Relaxed structures: Pb2GeSiO8

In Pb2GeSiO8, every O atom was replaced by S, Se or Te. Each began in the structure of Pb2GeSiO8, and the atoms and the lattice relaxed within its symmetry.

Pb2GeSiO8 (C2/m), relaxed in HSE06:
{"group": "C2/m", "cell": {"a": 9.262, "b": 6.122, "c": 4.658, "beta": 91.31}, "sites": [["Ge", "2a", 0, 0, 0], ["O", "4i", 0.1352, 0, 0.2918], ["O", "4i", 0.1394, 0.5, 0.2705], ["O", "8j", 0.088, 0.2627, 0.828], ["Pb", "4f", 0.25, 0.25, 0.5], ["Si", "2b", 0, 0.5, 0]]}

Pb2GeSiS8 (C2/m), unstable to distortion according to a learned potential, relaxed in PBEsol:
{"group": "C2/m", "cell": {"a": 12.452, "b": 7.266, "c": 5.801, "beta": 94.64}, "sites": [["Ge", "2a", 0, 0, 0], ["Pb", "4f", 0.25, 0.25, 0.5], ["S", "4i", 0.1053, 0, 0.3442], ["S", "4i", 0.1751, 0.5, 0.176], ["S", "8j", 0.0766, 0.2705, 0.8037], ["Si", "2b", 0, 0.5, 0]]}

Pb2GeSiS8 (C2/m), unstable to distortion according to a learned potential, relaxed in r2SCAN+rVV10:
{"group": "C2/m", "cell": {"a": 12.383, "b": 7.332, "c": 5.75, "beta": 93.45}, "sites": [["Ge", "2a", 0, 0, 0], ["Pb", "4f", 0.25, 0.25, 0.5], ["S", "4i", 0.1162, 0, 0.3284], ["S", "4i", 0.1778, 0.5, 0.1899], ["S", "8j", 0.074, 0.2721, 0.796], ["Si", "2b", 0, 0.5, 0]]}

Pb2GeSiS8 (C2/m), unstable to distortion according to a learned potential, relaxed in HSE06:
{"group": "C2/m", "cell": {"a": 12.328, "b": 7.267, "c": 5.811, "beta": 93.27}, "sites": [["Ge", "2a", 0, 0, 0], ["Pb", "4f", 0.25, 0.25, 0.5], ["S", "4i", 0.1188, 0, 0.329], ["S", "4i", 0.1784, 0.5, 0.2065], ["S", "8j", 0.0756, 0.2704, 0.8027], ["Si", "2b", 0, 0.5, 0]]}

Pb2GeSiSe8 (C2/m), unstable to distortion according to a learned potential, relaxed in PBEsol:
{"group": "C2/m", "cell": {"a": 13.218, "b": 7.041, "c": 6.467, "beta": 95.88}, "sites": [["Ge", "2a", 0, 0, 0], ["Pb", "4f", 0.25, 0.25, 0.5], ["Se", "4i", 0.0659, 0.5, 0.6356], ["Se", "4i", 0.0683, 0, 0.627], ["Se", "8j", 0.13, 0.2651, 0.0841], ["Si", "2b", 0, 0.5, 0]]}

Pb2GeSiSe8 (C2/m), unstable to distortion according to a learned potential, relaxed in r2SCAN+rVV10:
{"group": "C2/m", "cell": {"a": 13.208, "b": 7.134, "c": 6.491, "beta": 95.65}, "sites": [["Ge", "2a", 0, 0, 0], ["Pb", "4f", 0.25, 0.25, 0.5], ["Se", "4i", 0.0664, 0.5, 0.6324], ["Se", "4i", 0.0684, 0, 0.6252], ["Se", "8j", 0.1281, 0.2641, 0.0875], ["Si", "2b", 0, 0.5, 0]]}

Pb2GeSiSe8 (C2/m), unstable to distortion according to a learned potential, relaxed in HSE06:
{"group": "C2/m", "cell": {"a": 13.264, "b": 7.17, "c": 6.493, "beta": 95.62}, "sites": [["Ge", "2a", 0, 0, 0], ["Pb", "4f", 0.25, 0.25, 0.5], ["Se", "4i", 0.0661, 0.5, 0.6308], ["Se", "4i", 0.0679, 0, 0.6246], ["Se", "8j", 0.1257, 0.2637, 0.0888], ["Si", "2b", 0, 0.5, 0]]}

Pb2GeSiTe8 (C2/m), unstable to distortion according to a learned potential, relaxed in PBEsol:
{"group": "C2/m", "cell": {"a": 17.533, "b": 7.89, "c": 5.736, "beta": 91.61}, "sites": [["Ge", "2a", 0, 0, 0], ["Pb", "4f", 0.25, 0.25, 0.5], ["Si", "2b", 0, 0.5, 0], ["Te", "4i", 0.1011, 0, 0.4297], ["Te", "4i", 0.1336, 0.5, 0.245], ["Te", "8j", 0.1057, 0.2548, 0.8293]]}

Pb2GeSiTe8 (C2/m), unstable to distortion according to a learned potential, relaxed in r2SCAN+rVV10:
{"group": "C2/m", "cell": {"a": 17.378, "b": 8.07, "c": 5.826, "beta": 92.22}, "sites": [["Ge", "2a", 0, 0, 0], ["Pb", "4f", 0.25, 0.25, 0.5], ["Si", "2b", 0, 0.5, 0], ["Te", "4i", 0.1022, 0, 0.4286], ["Te", "4i", 0.1406, 0.5, 0.2208], ["Te", "8j", 0.1042, 0.2531, 0.8208]]}

Pb2GeSiTe8 (C2/m), unstable to distortion according to a learned potential, relaxed in HSE06:
{"group": "C2/m", "cell": {"a": 17.689, "b": 8.111, "c": 5.783, "beta": 92.21}, "sites": [["Ge", "2a", 0, 0, 0], ["Pb", "4f", 0.25, 0.25, 0.5], ["Si", "2b", 0, 0.5, 0], ["Te", "4i", 0.1027, 0, 0.4515], ["Te", "4i", 0.1374, 0.5, 0.232], ["Te", "8j", 0.1093, 0.2521, 0.8387]]}
